Relaxed structures: CaTe

In CaTe, a fraction x of the Ca atoms was replaced by Zn. Every composition used one cell of 12 atoms with 6 of these sites, and the atoms and the lattice relaxed.

CaTe (P63/mmc), relaxed in TM (VASP):
{"group": "P6_3/mmc", "cell": {"a": 4.418, "c": 7.599}, "sites": [["Ca", "2a", 0, 0, 0], ["Te", "2c", "1/3", "2/3", 0.25]]}

CaTe (P63/mmc), relaxed in r2SCAN+SOC (our DFT code):
{"group": "P6_3/mmc", "cell": {"a": 4.454, "c": 7.638}, "sites": [["Ca", "2a", 0, 0, 0], ["Te", "2c", "1/3", "2/3", 0.25]]}

CaTe (P63/mmc), relaxed in HSE12 (our DFT code):
{"group": "P6_3/mmc", "cell": {"a": 4.452, "c": 7.638}, "sites": [["Ca", "2a", 0, 0, 0], ["Te", "2c", "1/3", "2/3", 0.25]]}

CaTe (P63/mmc), relaxed in AM05 (SIESTA):
{"group": "P6_3/mmc", "cell": {"a": 4.419, "c": 7.593}, "sites": [["Ca", "2a", 0, 0, 0], ["Te", "2c", "1/3", "2/3", 0.25]]}

Ca2ZnTe3 (P6322), unstable to distortion according to a learned potential, relaxed in PBEsol (VASP):
{"group": "P6_322", "cell": {"a": 7.451, "c": 7.222}, "sites": [["Ca", "2b", 0, 0, 0.25], ["Ca", "2c", "1/3", "2/3", 0.25], ["Te", "6g", 0, 0.3437, 0], ["Zn", "2d", "1/3", "2/3", 0.75]]}

Ca2ZnTe3 (P6322), unstable to distortion according to a learned potential, relaxed in r2SCAN+SOC (our DFT code):
{"group": "P6_322", "cell": {"a": 7.549, "c": 7.305}, "sites": [["Ca", "2b", 0, 0, 0.25], ["Ca", "2c", "1/3", "2/3", 0.25], ["Te", "6g", 0, 0.3429, 0], ["Zn", "2d", "1/3", "2/3", 0.75]]}

Ca2ZnTe3 (P6322), unstable to distortion according to a learned potential, relaxed in HSE06 (our DFT code):
{"group": "P6_322", "cell": {"a": 7.543, "c": 7.307}, "sites": [["Ca", "2b", 0, 0, 0.25], ["Ca", "2c", "1/3", "2/3", 0.25], ["Te", "6g", 0, 0.3434, 0], ["Zn", "2d", "1/3", "2/3", 0.75]]}

Ca2ZnTe3 (P6322), unstable to distortion according to a learned potential, relaxed in HSE12 (our DFT code):
{"group": "P6_322", "cell": {"a": 7.538, "c": 7.301}, "sites": [["Ca", "2b", 0, 0, 0.25], ["Ca", "2d", "1/3", "2/3", 0.75], ["Te", "6g", 0, 0.3435, 0.5], ["Zn", "2c", "1/3", "2/3", 0.25]]}

Ca2ZnTe3 (P6322), unstable to distortion according to a learned potential, relaxed in AM05 (SIESTA):
{"group": "P6_322", "cell": {"a": 7.499, "c": 7.235}, "sites": [["Ca", "2b", 0, 0, 0.25], ["Ca", "2d", "1/3", "2/3", 0.75], ["Te", "6g", 0, 0.3433, 0.5], ["Zn", "2c", "1/3", "2/3", 0.25]]}

CaZnTe2 (P-31m), unstable to distortion according to a learned potential, relaxed in PBEsol (VASP):
{"group": "P-31m", "cell": {"a": 7.382, "c": 6.989}, "sites": [["Ca", "1a", 0, 0, 0], ["Ca", "2d", "1/3", "2/3", 0.5], ["Te", "6k", 0, 0.3412, 0.2348], ["Zn", "1b", 0, 0, 0.5], ["Zn", "2c", "1/3", "2/3", 0]]}

CaZnTe2 (P-31m), unstable to distortion according to a learned potential, relaxed in LDA (GPAW):
{"group": "P-31m", "cell": {"a": 7.283, "c": 6.887}, "sites": [["Ca", "1a", 0, 0, 0], ["Ca", "2d", "1/3", "2/3", 0.5], ["Te", "6k", 0, 0.3415, 0.2346], ["Zn", "1b", 0, 0, 0.5], ["Zn", "2c", "1/3", "2/3", 0]]}

CaZnTe2 (P-31m), unstable to distortion according to a learned potential, relaxed in TM (VASP):
{"group": "P-31m", "cell": {"a": 7.389, "c": 7.008}, "sites": [["Ca", "1a", 0, 0, 0], ["Ca", "2d", "1/3", "2/3", 0.5], ["Te", "6k", 0, 0.3412, 0.2345], ["Zn", "1b", 0, 0, 0.5], ["Zn", "2c", "1/3", "2/3", 0]]}

CaZnTe2 (P-31m), unstable to distortion according to a learned potential, relaxed in r2SCAN+SOC (our DFT code):
{"group": "P-31m", "cell": {"a": 7.47, "c": 7.085}, "sites": [["Ca", "1a", 0, 0, 0], ["Ca", "2d", "1/3", "2/3", 0.5], ["Te", "6k", 0, 0.3399, 0.2365], ["Zn", "1b", 0, 0, 0.5], ["Zn", "2c", "1/3", "2/3", 0]]}

CaZnTe2 (P-31m), unstable to distortion according to a learned potential, relaxed in HSE06 (our DFT code):
{"group": "P-31m", "cell": {"a": 7.462, "c": 7.094}, "sites": [["Ca", "1a", 0, 0, 0], ["Ca", "2d", "1/3", "2/3", 0.5], ["Te", "6k", 0, 0.3397, 0.2365], ["Zn", "1b", 0, 0, 0.5], ["Zn", "2c", "1/3", "2/3", 0]]}

CaZnTe2 (P-31m), unstable to distortion according to a learned potential, relaxed in HSE12 (our DFT code):
{"group": "P-31m", "cell": {"a": 7.453, "c": 7.091}, "sites": [["Ca", "1a", 0, 0, 0], ["Ca", "2d", "1/3", "2/3", 0.5], ["Te", "6k", 0, 0.3395, 0.2366], ["Zn", "1b", 0, 0, 0.5], ["Zn", "2c", "1/3", "2/3", 0]]}

CaZnTe2 (P-31m), unstable to distortion according to a learned potential, relaxed in AM05 (SIESTA):
{"group": "P-31m", "cell": {"a": 7.43, "c": 6.996}, "sites": [["Ca", "1a", 0, 0, 0], ["Ca", "2d", "1/3", "2/3", 0.5], ["Te", "6k", 0, 0.3397, 0.2361], ["Zn", "1b", 0, 0, 0.5], ["Zn", "2c", "1/3", "2/3", 0]]}

CaZn5Te6 (P-31m), unstable to distortion according to a learned potential, relaxed in PBEsol (VASP):
{"group": "P-31m", "cell": {"a": 7.062, "c": 6.762}, "sites": [["Ca", "1b", 0, 0, 0.5], ["Te", "6k", 0, 0.3487, 0.2381], ["Zn", "1a", 0, 0, 0], ["Zn", "2c", "1/3", "2/3", 0], ["Zn", "2d", "1/3", "2/3", 0.5]]}

CaZn5Te6 (P-31m), unstable to distortion according to a learned potential, relaxed in TM (VASP):
{"group": "P-31m", "cell": {"a": 7.061, "c": 6.731}, "sites": [["Ca", "1b", 0, 0, 0.5], ["Te", "6k", 0, 0.3492, 0.238], ["Zn", "1a", 0, 0, 0], ["Zn", "2c", "1/3", "2/3", 0], ["Zn", "2d", "1/3", "2/3", 0.5]]}

CaZn5Te6 (P-31m), unstable to distortion according to a learned potential, relaxed in r2SCAN+SOC (our DFT code):
{"group": "P-31m", "cell": {"a": 7.163, "c": 6.823}, "sites": [["Ca", "1b", 0, 0, 0.5], ["Te", "6k", 0, 0.3477, 0.2389], ["Zn", "1a", 0, 0, 0], ["Zn", "2c", "1/3", "2/3", 0], ["Zn", "2d", "1/3", "2/3", 0.5]]}

CaZn5Te6 (P-31m), unstable to distortion according to a learned potential, relaxed in HSE06 (our DFT code):
{"group": "P-31m", "cell": {"a": 7.174, "c": 6.809}, "sites": [["Ca", "1b", 0, 0, 0.5], ["Te", "6k", 0, 0.3471, 0.2385], ["Zn", "1a", 0, 0, 0], ["Zn", "2c", "1/3", "2/3", 0], ["Zn", "2d", "1/3", "2/3", 0.5]]}

CaZn5Te6 (P-31m), unstable to distortion according to a learned potential, relaxed in HSE12 (our DFT code):
{"group": "P-31m", "cell": {"a": 7.17, "c": 6.799}, "sites": [["Ca", "1b", 0, 0, 0.5], ["Te", "6k", 0, 0.3469, 0.2386], ["Zn", "1a", 0, 0, 0], ["Zn", "2c", "1/3", "2/3", 0], ["Zn", "2d", "1/3", "2/3", 0.5]]}

CaZn5Te6 (P-31m), unstable to distortion according to a learned potential, relaxed in AM05 (SIESTA):
{"group": "P-31m", "cell": {"a": 7.131, "c": 6.742}, "sites": [["Ca", "1b", 0, 0, 0.5], ["Te", "6k", 0, 0.3471, 0.2387], ["Zn", "1a", 0, 0, 0], ["Zn", "2c", "1/3", "2/3", 0], ["Zn", "2d", "1/3", "2/3", 0.5]]}

ZnTe (P63/mmc), relaxed in LDA (GPAW):
{"group": "P6_3/mmc", "cell": {"a": 3.956, "c": 6.48}, "sites": [["Te", "2c", "1/3", "2/3", 0.25], ["Zn", "2a", 0, 0, 0]]}

ZnTe (P63/mmc), relaxed in TM (VASP):
{"group": "P6_3/mmc", "cell": {"a": 4.012, "c": 6.536}, "sites": [["Te", "2c", "1/3", "2/3", 0.25], ["Zn", "2a", 0, 0, 0]]}

ZnTe (P63/mmc), relaxed in HSE06 (our DFT code):
{"group": "P6_3/mmc", "cell": {"a": 4.091, "c": 6.574}, "sites": [["Te", "2c", "1/3", "2/3", 0.25], ["Zn", "2a", 0, 0, 0]]}

ZnTe (P63/mmc), relaxed in HSE12 (our DFT code):
{"group": "P6_3/mmc", "cell": {"a": 4.086, "c": 6.575}, "sites": [["Te", "2d", "1/3", "2/3", 0.75], ["Zn", "2a", 0, 0, 0]]}

ZnTe (P63/mmc), relaxed in AM05 (SIESTA):
{"group": "P6_3/mmc", "cell": {"a": 4.08, "c": 6.464}, "sites": [["Te", "2c", "1/3", "2/3", 0.25], ["Zn", "2a", 0, 0, 0]]}
